Relaxed structures: Zn2SiF8

Films of Zn2SiF8 were cut with (001), (010) or (100) faces. Each has the bulk's composition, and bare surfaces. Indices refer to the conventional cell of the ordered crystal (C2/m). The in-plane lattice was held at the bulk's, and all atoms relaxed.

Zn2SiF8 (C2/m), relaxed in r2SCAN+D3(BJ):
{"group": "C2/m", "cell": {"a": 8.687, "b": 6.442, "c": 4.193, "beta": 90.39}, "sites": [["F", "4i", 0.1049, 0.5, 0.7403], ["F", "4i", 0.1491, 0, 0.7417], ["F", "8j", 0.093, 0.1851, 0.212], ["Si", "2a", 0, 0, 0], ["Zn", "4i", 0.1258, 0.5, 0.2479]]}

The (001) surface of Zn2SiF8 (C2/m), 8.5 Å film, relaxed in HSE06:
22
Lattice="5.4731 -0.0087 0 -1.5884 5.2376 0 0 0 19.4673" pbc="T T F"
F -0.461 4.4 6.354
F 0.106 1.389 6.575
F 2.585 4.727 6.575
F 2.582 2.139 6.712
Zn 1.061 3.269 6.846
Si -1.537 5.2 7.467
F 1.404 0.418 8.362
F 3.89 3.764 8.362
F 4.506 0.71 8.597
Zn 2.916 1.891 8.611
F 1.224 3.148 8.857
F 2.805 1.974 10.61
Zn 1.113 3.231 10.856
F -0.477 4.412 10.87
F 0.139 1.358 11.105
F 2.625 4.704 11.105
Si -1.495 5.168 12.001
Zn 2.967 1.853 12.622
F 1.447 2.983 12.756
F 1.444 0.395 12.893
F 3.923 3.732 12.893
F 4.49 0.722 13.113

The (001) surface of Zn2SiF8 (C2/m), 8.5 Å film, relaxed in PBEsol:
22
Lattice="5.4444 0 0 -1.5718 5.2126 0 0 0 19.4673" pbc="T T F"
F -0.463 4.389 6.33
F 0.078 1.412 6.585
F 2.543 4.73 6.585
F 2.556 2.146 6.696
Zn 1.037 3.274 6.878
Si -1.532 5.183 7.474
F 1.415 0.412 8.364
F 3.886 3.739 8.364
F 4.479 0.717 8.636
Zn 2.893 1.896 8.593
F 1.214 3.143 8.876
F 2.802 1.963 10.591
F -0.463 4.389 10.831
Zn 1.123 3.21 10.874
F 0.129 1.367 11.104
F 2.601 4.694 11.104
Si -1.468 5.136 11.994
Zn 2.979 1.832 12.59
F 1.46 2.96 12.772
F 1.473 0.376 12.882
F 3.938 3.694 12.882
F 4.479 0.718 13.137

The (001) surface of Zn2SiF8 (C2/m), 8.5 Å film, relaxed in r2SCAN:
22
Lattice="5.4268 -0.0073 0 -1.5737 5.1936 0 0 0 19.4673" pbc="T T F"
F -0.475 4.377 6.355
F 0.078 1.409 6.619
F 2.527 4.705 6.619
F 2.563 2.121 6.71
Zn 1.039 3.252 6.874
Si -1.528 5.16 7.496
F 1.418 0.408 8.377
F 3.872 3.711 8.377
Zn 2.892 1.876 8.608
F 4.477 0.699 8.655
F 1.207 3.128 8.867
F 2.79 1.952 10.6
F -0.481 4.381 10.812
Zn 1.104 3.204 10.859
F 0.124 1.369 11.09
F 2.578 4.672 11.09
Si -1.476 5.121 11.971
Zn 2.957 1.828 12.593
F 1.469 0.375 12.848
F 1.433 2.959 12.758
F 3.918 3.671 12.848
F 4.471 0.703 13.112

The (001) surface of Zn2SiF8 (C2/m), 8.5 Å film, relaxed in r2SCAN+D3(BJ):
22
Lattice="5.4076 -0.005 0 -1.5659 5.176 0 0 0 19.4673" pbc="T T F"
F -0.467 4.359 6.356
F 0.081 1.404 6.631
F 2.521 4.688 6.631
F 2.569 2.104 6.712
Zn 1.046 3.235 6.877
Si -1.512 5.136 7.504
F 1.429 0.397 8.381
F 3.874 3.688 8.381
Zn 2.891 1.865 8.614
F 4.473 0.689 8.67
F 1.206 3.116 8.866
F 2.778 1.949 10.601
F -0.489 4.376 10.797
Zn 1.093 3.201 10.853
F 0.11 1.377 11.086
F 2.555 4.668 11.086
Si -1.477 5.11 11.963
Zn 2.938 1.83 12.59
F 1.463 0.377 12.836
F 1.415 2.962 12.755
F 3.903 3.661 12.836
F 4.451 0.706 13.111

The (010) surface of Zn2SiF8 (C2/m), 9.7 Å film, relaxed in HSE06:
33
Lattice="4.2516 0.0232 0 -0.0753 8.7967 0 0 0 21.8843" pbc="T T F"
F 0.861 3.622 6.556
F 3.315 5.198 6.556
F 1.068 0.759 7.437
F 3.108 8.061 7.437
Si -0.038 4.398 7.645
Zn 3.204 1.181 7.745
F 3.121 3.049 7.739
F 1.055 5.771 7.739
Zn 0.972 7.639 7.745
F 0.833 3.607 8.922
F 3.344 5.213 8.922
F 3.32 0.764 9.741
F 0.856 8.056 9.741
Si 0 0 10.942
F 1.011 1.344 10.942
Zn 1.009 3.356 10.942
F 3.083 3.463 10.942
F 1.093 5.357 10.942
Zn 3.167 5.464 10.942
F 3.165 7.476 10.942
F 3.32 0.764 12.144
F 0.856 8.056 12.144
F 0.833 3.607 12.962
F 3.344 5.213 12.962
Zn 3.204 1.181 14.14
F 3.121 3.049 14.146
F 1.055 5.771 14.146
Zn 0.972 7.639 14.14
Si -0.038 4.398 14.239
F 1.068 0.759 14.447
F 3.108 8.061 14.447
F 0.861 3.622 15.329
F 3.315 5.198 15.329

The (010) surface of Zn2SiF8 (C2/m), 9.7 Å film, relaxed in PBEsol:
33
Lattice="4.2352 0 0 -0.1228 8.7397 0 0 0 21.8843" pbc="T T F"
F 0.826 3.571 6.552
F 3.286 5.169 6.552
F 1.064 0.753 7.436
F 3.048 7.987 7.436
Si -0.061 4.37 7.646
F 3.045 3.008 7.742
F 1.067 5.732 7.742
Zn 3.235 1.155 7.752
Zn 0.878 7.584 7.752
F 0.801 3.557 8.929
F 3.312 5.183 8.929
F 3.3 0.755 9.739
F 0.812 7.985 9.739
Si 0 0 10.942
F 1.031 1.341 10.942
Zn 0.959 3.338 10.942
F 3.041 3.409 10.942
F 1.072 5.331 10.942
Zn 3.153 5.402 10.942
F 3.081 7.398 10.942
F 3.3 0.755 12.146
F 0.812 7.985 12.146
F 0.801 3.557 12.955
F 3.312 5.183 12.955
Zn 3.235 1.155 14.133
F 3.045 3.008 14.142
F 1.067 5.732 14.142
Zn 0.878 7.584 14.133
Si -0.061 4.37 14.239
F 1.064 0.753 14.448
F 3.048 7.987 14.448
F 0.826 3.571 15.332
F 3.286 5.169 15.332

The (010) surface of Zn2SiF8 (C2/m), 9.7 Å film, relaxed in r2SCAN:
33
Lattice="4.2079 0.0338 0 -0.0522 8.7211 0 0 0 21.8843" pbc="T T F"
F 0.858 3.564 6.568
F 3.297 5.19 6.568
F 1.056 0.773 7.469
F 3.1 7.982 7.469
Si -0.026 4.361 7.659
Zn 3.165 1.185 7.766
F 3.067 3.046 7.761
F 1.089 5.709 7.761
Zn 0.991 7.57 7.766
F 0.836 3.553 8.94
F 3.32 5.202 8.94
F 3.28 0.787 9.741
F 0.876 7.968 9.741
Si 0 0 10.942
F 1.027 1.33 10.942
Zn 1.004 3.328 10.942
F 3.065 3.421 10.942
F 1.091 5.334 10.942
Zn 3.152 5.427 10.942
F 3.129 7.425 10.942
F 3.28 0.787 12.143
F 0.876 7.968 12.143
F 0.836 3.553 12.944
F 3.32 5.202 12.944
Zn 3.165 1.185 14.119
F 3.067 3.046 14.123
F 1.089 5.709 14.123
Zn 0.991 7.57 14.119
Si -0.026 4.361 14.225
F 1.056 0.773 14.415
F 3.1 7.982 14.415
F 0.858 3.564 15.316
F 3.297 5.19 15.316

The (010) surface of Zn2SiF8 (C2/m), 9.7 Å film, relaxed in r2SCAN+D3(BJ):
33
Lattice="4.1923 0.0434 0 -0.0319 8.6879 0 0 0 21.8843" pbc="T T F"
F 0.861 3.541 6.571
F 3.299 5.19 6.571
F 1.051 0.778 7.477
F 3.109 7.953 7.477
Si -0.016 4.344 7.663
Zn 3.144 1.192 7.771
F 3.056 3.051 7.768
F 1.104 5.68 7.768
Zn 1.016 7.54 7.771
F 0.841 3.532 8.944
F 3.319 5.2 8.944
F 3.268 0.8 9.742
F 0.892 7.931 9.742
Si 0 0 10.942
F 1.032 1.323 10.942
Zn 1.011 3.315 10.942
F 3.065 3.41 10.942
F 1.095 5.321 10.942
Zn 3.15 5.417 10.942
F 3.128 7.409 10.942
F 3.268 0.8 12.142
F 0.892 7.931 12.142
F 0.841 3.532 12.94
F 3.319 5.2 12.94
Zn 3.144 1.192 14.113
F 3.056 3.051 14.117
F 1.104 5.68 14.117
Zn 1.016 7.54 14.113
Si -0.016 4.344 14.221
F 1.051 0.778 14.408
F 3.109 7.953 14.408
F 0.861 3.541 15.313
F 3.299 5.19 15.313

The (100) surface of Zn2SiF8 (C2/m), 8.7 Å film, relaxed in HSE06:
22
Lattice="4.2516 0 0 0 6.514 0 0 0 20.0297" pbc="T T F"
F 3.048 3.257 6.541
Zn 0.948 0 6.928
F 3.006 0 6.95
F 0.768 2.01 6.946
F 0.768 4.504 6.946
Si 4.109 3.257 7.738
F 3.306 2.032 8.639
F 3.306 4.482 8.639
F 1.033 0 8.871
Zn 3.117 0 9.048
F 1.008 3.257 9.012
F 3.059 0 11.018
Zn 0.95 3.257 10.981
F 3.034 3.257 11.159
F 0.761 1.225 11.391
F 0.761 5.289 11.391
Si 4.21 0 12.292
F 3.299 1.247 13.084
F 1.061 3.257 13.08
Zn 3.119 3.257 13.102
F 3.299 5.267 13.084
F 1.019 0 13.489

The (100) surface of Zn2SiF8 (C2/m), 8.7 Å film, relaxed in PBEsol:
22
Lattice="4.2352 0 0 0 6.4937 0 0 0 20.0297" pbc="T T F"
F 3.042 3.247 6.547
F 0.795 1.993 6.941
F 0.795 4.5 6.941
Zn 0.942 0 6.97
F 3.004 0 6.967
Si 4.109 3.247 7.746
F 3.308 2.018 8.661
F 3.308 4.476 8.661
F 1.046 0 8.912
F 1.045 3.247 9.015
Zn 3.133 0 9.054
F 3.006 0 11.014
Zn 0.918 3.247 10.976
F 3.005 3.247 11.118
F 0.743 1.229 11.368
F 0.743 5.265 11.368
Si 4.177 0 12.283
F 3.256 1.253 13.089
F 1.047 3.247 13.062
Zn 3.109 3.247 13.059
F 3.256 5.24 13.089
F 1.009 0 13.483

The (100) surface of Zn2SiF8 (C2/m), 8.7 Å film, relaxed in r2SCAN:
22
Lattice="4.2079 0 0 0 6.461 0 0 0 20.0297" pbc="T T F"
F 3.009 3.23 6.558
Zn 0.936 0 6.949
F 2.986 0 6.951
F 0.78 1.986 6.955
F 0.78 4.475 6.955
Si 4.074 3.23 7.751
F 3.272 2.006 8.659
F 3.272 4.455 8.659
F 1.027 0 8.898
F 1.025 3.23 9.016
Zn 3.098 0 9.056
F 3 0 11.014
Zn 0.927 3.23 10.974
F 2.998 3.23 11.132
F 0.753 1.224 11.371
F 0.753 5.237 11.371
Si 4.159 0 12.279
F 3.245 1.244 13.075
F 1.039 3.23 13.079
Zn 3.089 3.23 13.081
F 3.245 5.217 13.075
F 1.016 0 13.472

The (100) surface of Zn2SiF8 (C2/m), 8.7 Å film, relaxed in r2SCAN+D3(BJ):
22
Lattice="4.1923 0 0 0 6.4419 0 0 0 20.0297" pbc="T T F"
F 2.983 3.221 6.562
Zn 0.924 0 6.952
F 2.969 0 6.95
F 0.769 1.98 6.956
F 0.769 4.462 6.956
Si 4.05 3.221 7.754
F 3.25 1.999 8.664
F 3.25 4.443 8.664
F 1.017 0 8.903
F 1.019 3.221 9.013
Zn 3.079 0 9.061
F 2.991 0 11.016
Zn 0.931 3.221 10.968
F 2.993 3.221 11.127
F 0.76 1.222 11.365
F 0.76 5.22 11.365
Si 4.152 0 12.276
F 3.241 1.241 13.074
F 1.041 3.221 13.079
Zn 3.086 3.221 13.078
F 3.241 5.2 13.074
F 1.027 0 13.467
